Relaxed structures: Ti3RuCoCu

Biaxial strain was applied to Ti3RuCoCu in the (001) plane. Positive strain is tensile. The atoms and the rest of the lattice relaxed, so that the only stress is the imposed one.

Ti3RuCoCu (I4/mmm), spin-polarized, relaxed in r2SCAN (VASP):
{"group": "I4/mmm", "cell": {"a": 4.299, "c": 18.314}, "sites": [["Co", "4e", 0, 0, 0.4171], ["Cu", "4e", 0, 0, 0.2501], ["Ru", "4e", 0, 0, 0.0841], ["Ti", "4c", 0, 0.5, 0], ["Ti", "8g", 0, 0.5, 0.1651]]}

Ti3RuCoCu (I4/mmm), spin-polarized, relaxed in PBEsol (VASP):
{"group": "I4/mmm", "cell": {"a": 4.215, "c": 18.403}, "sites": [["Co", "4e", 0, 0, 0.4189], ["Cu", "4e", 0, 0, 0.2493], ["Ru", "4e", 0, 0, 0.0831], ["Ti", "4c", 0, 0.5, 0], ["Ti", "8g", 0, 0.5, 0.1642]]}

Ti3RuCoCu (I4/mmm), -1.5% biaxial strain in the (001) plane, spin-polarized, relaxed in r2SCAN (VASP):
{"group": "I4/mmm", "cell": {"a": 4.235, "c": 18.638}, "sites": [["Co", "4e", 0, 0, 0.4177], ["Cu", "4e", 0, 0, 0.2503], ["Ru", "4e", 0, 0, 0.0835], ["Ti", "4c", 0, 0.5, 0], ["Ti", "8g", 0, 0.5, 0.1645]]}

Ti3RuCoCu (I4/mmm), -1.5% biaxial strain in the (001) plane, spin-polarized, relaxed in PBEsol (VASP):
{"group": "I4/mmm", "cell": {"a": 4.152, "c": 18.754}, "sites": [["Co", "4e", 0, 0, 0.4197], ["Cu", "4e", 0, 0, 0.2494], ["Ru", "4e", 0, 0, 0.0825], ["Ti", "4c", 0, 0.5, 0], ["Ti", "8g", 0, 0.5, 0.1636]]}

Ti3RuCoCu (I4/mmm), -0.75% biaxial strain in the (001) plane, spin-polarized, relaxed in r2SCAN (VASP):
{"group": "I4/mmm", "cell": {"a": 4.267, "c": 18.475}, "sites": [["Co", "4e", 0, 0, 0.4174], ["Cu", "4e", 0, 0, 0.2503], ["Ru", "4e", 0, 0, 0.0838], ["Ti", "4c", 0, 0.5, 0], ["Ti", "8g", 0, 0.5, 0.1648]]}

Ti3RuCoCu (I4/mmm), -0.75% biaxial strain in the (001) plane, spin-polarized, relaxed in PBEsol (VASP):
{"group": "I4/mmm", "cell": {"a": 4.184, "c": 18.577}, "sites": [["Co", "4e", 0, 0, 0.4193], ["Cu", "4e", 0, 0, 0.2493], ["Ru", "4e", 0, 0, 0.0828], ["Ti", "4c", 0, 0.5, 0], ["Ti", "8g", 0, 0.5, 0.1639]]}

Ti3RuCoCu (I4/mmm), +0.75% biaxial strain in the (001) plane, spin-polarized, relaxed in r2SCAN (VASP):
{"group": "I4/mmm", "cell": {"a": 4.332, "c": 18.154}, "sites": [["Co", "4e", 0, 0, 0.4167], ["Cu", "4e", 0, 0, 0.2501], ["Ru", "4e", 0, 0, 0.0845], ["Ti", "4c", 0, 0.5, 0], ["Ti", "8g", 0, 0.5, 0.1654]]}

Ti3RuCoCu (I4/mmm), +0.75% biaxial strain in the (001) plane, spin-polarized, relaxed in PBEsol (VASP):
{"group": "I4/mmm", "cell": {"a": 4.247, "c": 18.234}, "sites": [["Co", "4e", 0, 0, 0.4184], ["Cu", "4e", 0, 0, 0.2495], ["Ru", "4e", 0, 0, 0.0834], ["Ti", "4c", 0, 0.5, 0], ["Ti", "8g", 0, 0.5, 0.1644]]}

Ti3RuCoCu (I4/mmm), +1.5% biaxial strain in the (001) plane, spin-polarized, relaxed in r2SCAN (VASP):
{"group": "I4/mmm", "cell": {"a": 4.364, "c": 17.995}, "sites": [["Co", "4e", 0, 0, 0.4163], ["Cu", "4e", 0, 0, 0.2501], ["Ru", "4e", 0, 0, 0.0848], ["Ti", "4c", 0, 0.5, 0], ["Ti", "8g", 0, 0.5, 0.1657]]}

Ti3RuCoCu (I4/mmm), +1.5% biaxial strain in the (001) plane, spin-polarized, relaxed in PBEsol (VASP):
{"group": "I4/mmm", "cell": {"a": 4.279, "c": 18.069}, "sites": [["Co", "4e", 0, 0, 0.418], ["Cu", "4e", 0, 0, 0.2496], ["Ru", "4e", 0, 0, 0.0838], ["Ti", "4c", 0, 0.5, 0], ["Ti", "8g", 0, 0.5, 0.1646]]}

Ti3RuCoCu (I4/mmm), +1.5% biaxial strain in the (001) plane, other dimensions held, spin-polarized, relaxed in r2SCAN (VASP):
{"group": "I4/mmm", "cell": {"a": 4.364, "c": 18.314}, "sites": [["Co", "4e", 0, 0, 0.4169], ["Cu", "4e", 0, 0, 0.25], ["Ru", "4e", 0, 0, 0.0844], ["Ti", "4c", 0, 0.5, 0], ["Ti", "8g", 0, 0.5, 0.1651]]}

Ti3RuCoCu (I4/mmm), +1.5% biaxial strain in the (001) plane, other dimensions held, spin-polarized, relaxed in PBEsol (VASP):
{"group": "I4/mmm", "cell": {"a": 4.279, "c": 18.404}, "sites": [["Co", "4e", 0, 0, 0.4186], ["Cu", "4e", 0, 0, 0.2494], ["Ru", "4e", 0, 0, 0.0833], ["Ti", "4c", 0, 0.5, 0], ["Ti", "8g", 0, 0.5, 0.1639]]}
